Relaxed structures: Mo3S3Se2Te

A uniaxial stress strained Mo3S3Se2Te along [1-100]. Positive strain is tensile. Indices refer to the conventional cell of the ordered crystal (P3m1). The atoms and the rest of the lattice relaxed, so that the only stress is the imposed one.

Mo3S3Se2Te (P3m1), relaxed in BEEF-vdW (VASP):
{"group": "P3m1", "cell": {"a": 3.3, "c": 20.594}, "sites": [["Mo", "1a", 0, 0, 0.6639], ["Mo", "1b", "1/3", "2/3", 0.3389], ["Mo", "1c", "2/3", "1/3", 0.9903], ["S", "1a", 0, 0, 0.2645], ["S", "1a", 0, 0, 0.4134], ["S", "1b", "1/3", "2/3", 0.9174], ["Se", "1c", "2/3", "1/3", 0.5821], ["Se", "1c", "2/3", "1/3", 0.746], ["Te", "1b", "1/3", "2/3", 0.0846]]}

Mo3S3Se2Te (P3m1), relaxed in LDA (SIESTA):
{"group": "P3m1", "cell": {"a": 3.243, "c": 18.71}, "sites": [["Mo", "1a", 0, 0, 0.6639], ["Mo", "1b", "1/3", "2/3", 0.3404], ["Mo", "1c", "2/3", "1/3", 0.9877], ["S", "1a", 0, 0, 0.259], ["S", "1a", 0, 0, 0.422], ["S", "1b", "1/3", "2/3", 0.9081], ["Se", "1c", "2/3", "1/3", 0.5738], ["Se", "1c", "2/3", "1/3", 0.7543], ["Te", "1b", "1/3", "2/3", 0.0918]]}

Mo3S3Se2Te (P3m1), -0.8% uniaxial strain along [1-100], relaxed in r2SCAN+D3(BJ) (our DFT code):
{"group": "Cm", "cell": {"a": 5.623, "b": 3.279, "c": 19.288, "beta": 90.14}, "sites": [["Mo", "2a", 0.0005, 0, 0.6642], ["Mo", "2a", 0.1671, 0.5, 0.9881], ["Mo", "2a", 0.3336, 0, 0.3404], ["S", "2a", 0.0004, 0, 0.4195], ["S", "2a", 0.3324, 0, 0.9107], ["S", "2a", 0.4991, 0.5, 0.2614], ["Se", "2a", 0.1658, 0.5, 0.5778], ["Se", "2a", 0.1673, 0.5, 0.7508], ["Te", "2a", 0.3339, 0, 0.088]]}

Mo3S3Se2Te (P3m1), -0.8% uniaxial strain along [1-100], relaxed in rVV10 (our DFT code):
{"group": "Cm", "cell": {"a": 5.718, "b": 3.334, "c": 19.377, "beta": 90.14}, "sites": [["Mo", "2a", 0.0004, 0, 0.6644], ["Mo", "2a", 0.1671, 0.5, 0.9879], ["Mo", "2a", 0.3337, 0, 0.3402], ["S", "2a", 0.0005, 0, 0.42], ["S", "2a", 0.3324, 0, 0.91], ["S", "2a", 0.4991, 0.5, 0.2606], ["Se", "2a", 0.1657, 0.5, 0.5768], ["Se", "2a", 0.1672, 0.5, 0.7521], ["Te", "2a", 0.3339, 0, 0.089]]}

Mo3S3Se2Te (P3m1), -0.8% uniaxial strain along [1-100], relaxed in BEEF-vdW (VASP):
{"group": "Cm", "cell": {"a": 5.669, "b": 3.306, "c": 20.631, "beta": 90.18}, "sites": [["Mo", "2a", 0.0009, 0, 0.6641], ["Mo", "2a", 0.1672, 0.5, 0.9902], ["Mo", "2a", 0.3331, 0, 0.3389], ["S", "2a", 0.0001, 0, 0.4134], ["S", "2a", 0.3323, 0, 0.9172], ["S", "2a", 0.4984, 0.5, 0.2645], ["Se", "2a", 0.166, 0.5, 0.5822], ["Se", "2a", 0.1679, 0.5, 0.7462], ["Te", "2a", 0.3342, 0, 0.0845]]}

Mo3S3Se2Te (P3m1), -0.8% uniaxial strain along [1-100], relaxed in HSE06+D3(BJ) (our DFT code):
{"group": "Cm", "cell": {"a": 5.513, "b": 3.214, "c": 18.489, "beta": 90.13}, "sites": [["Mo", "2a", 0.0005, 0, 0.6641], ["Mo", "2a", 0.167, 0.5, 0.9884], ["Mo", "2a", 0.3337, 0, 0.3401], ["S", "2a", 0.0004, 0, 0.4225], ["S", "2a", 0.3323, 0, 0.9077], ["S", "2a", 0.4992, 0.5, 0.2578], ["Se", "2a", 0.1658, 0.5, 0.5741], ["Se", "2a", 0.1672, 0.5, 0.7542], ["Te", "2a", 0.3338, 0, 0.0921]]}

Mo3S3Se2Te (P3m1), -0.8% uniaxial strain along [1-100], relaxed in LDA (SIESTA):
{"group": "Cm", "cell": {"a": 5.572, "b": 3.249, "c": 18.757, "beta": 90.12}, "sites": [["Mo", "2a", 0, 0, 0.6636], ["Mo", "2a", 0.1675, 0.5, 0.9881], ["Mo", "2a", 0.3339, 0, 0.3404], ["S", "2a", 0.0005, 0, 0.422], ["S", "2a", 0.3327, 0, 0.9084], ["S", "2a", 0.4993, 0.5, 0.259], ["Se", "2a", 0.1653, 0.5, 0.5735], ["Se", "2a", 0.1666, 0.5, 0.754], ["Te", "2a", 0.3341, 0, 0.0921]]}

Mo3S3Se2Te (P3m1), +0.8% uniaxial strain along [1-100], relaxed in r2SCAN+D3(BJ) (our DFT code):
{"group": "Cm", "cell": {"a": 5.714, "b": 3.268, "c": 19.201, "beta": 90.11}, "sites": [["Mo", "2a", 0.0004, 0, 0.6646], ["Mo", "2a", 0.1671, 0.5, 0.3403], ["Mo", "2a", 0.3335, 0, 0.9879], ["S", "2a", 0.0005, 0, 0.4194], ["S", "2a", 0.1657, 0.5, 0.9106], ["S", "2a", 0.4995, 0.5, 0.2613], ["Se", "2a", 0.3326, 0, 0.5782], ["Se", "2a", 0.3337, 0, 0.7511], ["Te", "2a", 0.1669, 0.5, 0.0877]]}

Mo3S3Se2Te (P3m1), +0.8% uniaxial strain along [1-100], relaxed in rVV10 (our DFT code):
{"group": "Cm", "cell": {"a": 5.81, "b": 3.322, "c": 19.287, "beta": 90.13}, "sites": [["Mo", "2a", 0.0004, 0, 0.6646], ["Mo", "2a", 0.1667, 0.5, 0.3402], ["Mo", "2a", 0.3341, 0, 0.9878], ["S", "2a", 0.0001, 0, 0.4199], ["S", "2a", 0.1661, 0.5, 0.9099], ["S", "2a", 0.4989, 0.5, 0.2605], ["Se", "2a", 0.3324, 0, 0.577], ["Se", "2a", 0.3337, 0, 0.7523], ["Te", "2a", 0.1675, 0.5, 0.0889]]}

Mo3S3Se2Te (P3m1), +0.8% uniaxial strain along [1-100], relaxed in BEEF-vdW (VASP):
{"group": "Cm", "cell": {"a": 5.761, "b": 3.294, "c": 20.555, "beta": 90.16}, "sites": [["Mo", "2a", 0.0005, 0, 0.6645], ["Mo", "2a", 0.1671, 0.5, 0.3384], ["Mo", "2a", 0.3335, 0, 0.9902], ["S", "2a", 0.0007, 0, 0.4129], ["S", "2a", 0.1655, 0.5, 0.9174], ["S", "2a", 0.4992, 0.5, 0.264], ["Se", "2a", 0.3324, 0, 0.5826], ["Se", "2a", 0.334, 0, 0.7465], ["Te", "2a", 0.1672, 0.5, 0.0845]]}

Mo3S3Se2Te (P3m1), +0.8% uniaxial strain along [1-100], relaxed in HSE06+D3(BJ) (our DFT code):
{"group": "Cm", "cell": {"a": 5.602, "b": 3.204, "c": 18.421, "beta": 90.13}, "sites": [["Mo", "2a", 0.0004, 0, 0.6643], ["Mo", "2a", 0.167, 0.5, 0.3399], ["Mo", "2a", 0.3337, 0, 0.9883], ["S", "2a", 0.0004, 0, 0.4223], ["S", "2a", 0.1658, 0.5, 0.9077], ["S", "2a", 0.4992, 0.5, 0.2577], ["Se", "2a", 0.3325, 0, 0.5744], ["Se", "2a", 0.3338, 0, 0.7544], ["Te", "2a", 0.1672, 0.5, 0.0919]]}

Mo3S3Se2Te (P3m1), +0.8% uniaxial strain along [1-100], relaxed in LDA (SIESTA):
{"group": "Cm", "cell": {"a": 5.662, "b": 3.239, "c": 18.655, "beta": 90.1}, "sites": [["Mo", "2a", 0.0005, 0, 0.664], ["Mo", "2a", 0.1672, 0.5, 0.3403], ["Mo", "2a", 0.3336, 0, 0.9877], ["S", "2a", 0.0004, 0, 0.422], ["S", "2a", 0.1657, 0.5, 0.9081], ["S", "2a", 0.4995, 0.5, 0.2589], ["Se", "2a", 0.3326, 0, 0.5737], ["Se", "2a", 0.3337, 0, 0.7544], ["Te", "2a", 0.1668, 0.5, 0.0919]]}

Mo3S3Se2Te (P3m1), +1.6% uniaxial strain along [1-100], relaxed in r2SCAN+D3(BJ) (our DFT code):
{"group": "Cm", "cell": {"a": 5.759, "b": 3.263, "c": 19.153, "beta": 90.23}, "sites": [["Mo", "2a", 0.0008, 0, 0.6648], ["Mo", "2a", 0.167, 0.5, 0.3402], ["Mo", "2a", 0.3343, 0, 0.9877], ["S", "2a", 0.0005, 0, 0.4193], ["S", "2a", 0.1653, 0.5, 0.9105], ["S", "2a", 0.4984, 0.5, 0.2612], ["Se", "2a", 0.3318, 0, 0.5784], ["Se", "2a", 0.3341, 0, 0.7513], ["Te", "2a", 0.1677, 0.5, 0.0876]]}

Mo3S3Se2Te (P3m1), +1.6% uniaxial strain along [1-100], relaxed in rVV10 (our DFT code):
{"group": "Cm", "cell": {"a": 5.857, "b": 3.316, "c": 19.249, "beta": 90.24}, "sites": [["Mo", "2a", 0.0008, 0, 0.6646], ["Mo", "2a", 0.1676, 0.5, 0.3402], ["Mo", "2a", 0.3338, 0, 0.9877], ["S", "2a", 0.0011, 0, 0.4199], ["S", "2a", 0.1647, 0.5, 0.9099], ["S", "2a", 0.4989, 0.5, 0.2605], ["Se", "2a", 0.3317, 0, 0.577], ["Se", "2a", 0.3341, 0, 0.7523], ["Te", "2a", 0.1672, 0.5, 0.0889]]}

Mo3S3Se2Te (P3m1), +1.6% uniaxial strain along [1-100], relaxed in BEEF-vdW (VASP):
{"group": "Cm", "cell": {"a": 5.807, "b": 3.289, "c": 20.511, "beta": 90.22}, "sites": [["Mo", "2a", 0.0003, 0, 0.6649], ["Mo", "2a", 0.1679, 0.5, 0.3385], ["Mo", "2a", 0.3339, 0, 0.9898], ["S", "2a", 0.0015, 0, 0.4129], ["S", "2a", 0.1649, 0.5, 0.917], ["S", "2a", 0.4994, 0.5, 0.2641], ["Se", "2a", 0.3313, 0, 0.583], ["Se", "2a", 0.3336, 0, 0.7468], ["Te", "2a", 0.1673, 0.5, 0.0841]]}

Mo3S3Se2Te (P3m1), +1.6% uniaxial strain along [1-100], relaxed in HSE06+D3(BJ) (our DFT code):
{"group": "Cm", "cell": {"a": 5.646, "b": 3.2, "c": 18.372, "beta": 90.22}, "sites": [["Mo", "2a", 0.0008, 0, 0.6647], ["Mo", "2a", 0.1673, 0.5, 0.3398], ["Mo", "2a", 0.334, 0, 0.988], ["S", "2a", 0.0007, 0, 0.4221], ["S", "2a", 0.165, 0.5, 0.9075], ["S", "2a", 0.4987, 0.5, 0.2576], ["Se", "2a", 0.3319, 0, 0.5747], ["Se", "2a", 0.3341, 0, 0.7547], ["Te", "2a", 0.1674, 0.5, 0.0917]]}

Mo3S3Se2Te (P3m1), +1.6% uniaxial strain along [1-100], relaxed in LDA (SIESTA):
{"group": "Cm", "cell": {"a": 5.707, "b": 3.234, "c": 18.606, "beta": 90.22}, "sites": [["Mo", "2a", 0.0011, 0, 0.6641], ["Mo", "2a", 0.168, 0.5, 0.3403], ["Mo", "2a", 0.3334, 0, 0.9876], ["S", "2a", 0.0012, 0, 0.4219], ["S", "2a", 0.1643, 0.5, 0.9081], ["S", "2a", 0.4992, 0.5, 0.2589], ["Se", "2a", 0.332, 0, 0.5738], ["Se", "2a", 0.3343, 0, 0.7545], ["Te", "2a", 0.1666, 0.5, 0.0918]]}

Mo3S3Se2Te (P3m1), +1.6% uniaxial strain along [1-100], other dimensions held, relaxed in r2SCAN+D3(BJ) (our DFT code):
{"group": "Cm", "cell": {"a": 5.76, "b": 3.273, "c": 19.248, "beta": 90.0}, "sites": [["Mo", "2a", 0.0005, 0, 0.3351], ["Mo", "2a", 0.1676, 0.5, 0.6598], ["Mo", "2a", 0.3338, 0, 0.0123], ["S", "2a", 0.0001, 0, 0.7384], ["S", "2a", 0.0002, 0, 0.5811], ["S", "2a", 0.166, 0.5, 0.0891], ["Se", "2a", 0.3328, 0, 0.4211], ["Se", "2a", 0.3329, 0, 0.2491], ["Te", "2a", 0.1662, 0.5, 0.9129]]}

Mo3S3Se2Te (P3m1), +1.6% uniaxial strain along [1-100], other dimensions held, relaxed in rVV10 (our DFT code):
{"group": "Cm", "cell": {"a": 5.857, "b": 3.328, "c": 19.332, "beta": 90.0}, "sites": [["Mo", "2a", 0.0006, 0, 0.3354], ["Mo", "2a", 0.1674, 0.5, 0.6598], ["Mo", "2a", 0.3339, 0, 0.0123], ["S", "2a", 0, 0, 0.5804], ["S", "2a", 0.166, 0.5, 0.0897], ["S", "2a", 0.4999, 0.5, 0.7391], ["Se", "2a", 0.3329, 0, 0.4226], ["Se", "2a", 0.333, 0, 0.2481], ["Te", "2a", 0.1662, 0.5, 0.9116]]}

Mo3S3Se2Te (P3m1), +1.6% uniaxial strain along [1-100], other dimensions held, relaxed in BEEF-vdW (VASP):
{"group": "Cm", "cell": {"a": 5.807, "b": 3.3, "c": 20.598, "beta": 90.0}, "sites": [["Mo", "2a", 0.0004, 0, 0.3348], ["Mo", "2a", 0.1676, 0.5, 0.6613], ["Mo", "2a", 0.3339, 0, 0.0107], ["S", "2a", 0.0002, 0, 0.7353], ["S", "2a", 0.0002, 0, 0.5872], ["S", "2a", 0.1661, 0.5, 0.0831], ["Se", "2a", 0.3327, 0, 0.4163], ["Se", "2a", 0.3327, 0, 0.2533], ["Te", "2a", 0.1662, 0.5, 0.9169]]}

Mo3S3Se2Te (P3m1), +1.6% uniaxial strain along [1-100], other dimensions held, relaxed in HSE06+D3(BJ) (our DFT code):
{"group": "Cm", "cell": {"a": 5.646, "b": 3.208, "c": 18.464, "beta": 90.0}, "sites": [["Mo", "2a", 0.0005, 0, 0.3355], ["Mo", "2a", 0.1676, 0.5, 0.6601], ["Mo", "2a", 0.3338, 0, 0.0119], ["S", "2a", 0, 0, 0.7418], ["S", "2a", 0.0002, 0, 0.5782], ["S", "2a", 0.166, 0.5, 0.092], ["Se", "2a", 0.3328, 0, 0.425], ["Se", "2a", 0.3329, 0, 0.2459], ["Te", "2a", 0.1662, 0.5, 0.9087]]}

Mo3S3Se2Te (P3m1), +1.6% uniaxial strain along [1-100], other dimensions held, relaxed in LDA (SIESTA):
{"group": "Cm", "cell": {"a": 5.707, "b": 3.243, "c": 18.712, "beta": 90.0}, "sites": [["Mo", "2a", 0.0012, 0, 0.3358], ["Mo", "2a", 0.167, 0.5, 0.6597], ["Mo", "2a", 0.3339, 0, 0.0124], ["S", "2a", 0.1659, 0.5, 0.0914], ["S", "2a", 0.4994, 0.5, 0.7407], ["S", "2a", 0.4996, 0.5, 0.5786], ["Se", "2a", 0.3333, 0, 0.4256], ["Se", "2a", 0.3335, 0, 0.246], ["Te", "2a", 0.1661, 0.5, 0.9088]]}
